Computed properties of Ba3Ga4Pb2 (C2/m)

Ba3Ga4Pb2 was built from Ba3Ga4Si2 (C2/m) by replacing Si by Pb.

r2SCAN: meta-GGA DFT (VASP), gave the structure
PBEsol: plane-wave DFT (GPAW), relaxed for itself
SevenNet-l3i5: machine-learned potential, relaxed for itself
LDA: plane-wave DFT (VASP), at the r2SCAN geometry

Computing times, on virtual CPUs of a shared Intel Xeon server
Method | k-points | One run
r2SCAN (VASP) | 7×7×3 | not given
r2SCAN (GPAW) | 7×7×3 | 5.8 min on 8 CPUs
PBEsol (GPAW) | 7×7×3 | 3.2 min on 4 CPUs
LDA (VASP) | 7×7×3 | not given
v2-sregTM (VASP) | 7×7×3 | not given
SevenNet-l3i5 | n/a | under 1 s on 1 CPU
One run is the wall time to compute the 9-atom cell from scratch, at fixed geometry with those k-points, plus any analysis of its bands, orbitals and charges, which differs between methods.

The density of states is a broadened average over interpolated bands, and can be 20% or more from the value at the Fermi level itself.

The crystal is monoclinic (C2/m). Its primitive cell in POSCAR format:
Ba3Ga4Pb2
1.0
6.5707 -2.3097 -0.1788
6.5707 2.3097 -0.1788
-0.5683 0 9.4794
Pb Ga Ba
2 4 3
Direct
0.3814 0.3814 0.7156
0.6186 0.6186 0.2844
0.0314 0.0314 0.3797
0.9686 0.9686 0.6203
0.2664 0.2664 0.9517
0.7336 0.7336 0.0483
0 0 0
0.3317 0.3317 0.3302
0.6683 0.6683 0.6698

At 0 K, SevenNet-l3i5 finds no imaginary vibration in a supercell of 36 atoms.

Property | r2SCAN | PBEsol | SevenNet-l3i5 | LDA
Formation energy (eV/atom) | −0.596 | −0.489 | −0.477 | n/a
Volume per atom (Å³) | 31.92 | 30.92 | 32.88 | n/a
Bulk modulus (GPa) | n/a | n/a | 30 | n/a
Density of states at E_F (states/eV per atom) | 0.38 | 0.43 | n/a | 0.45

It has no band gap in r2SCAN, and the states at the Fermi level are mainly Ga p and Ba d. r2SCAN-L in the program VASP has no result, as it failed a test of convergence.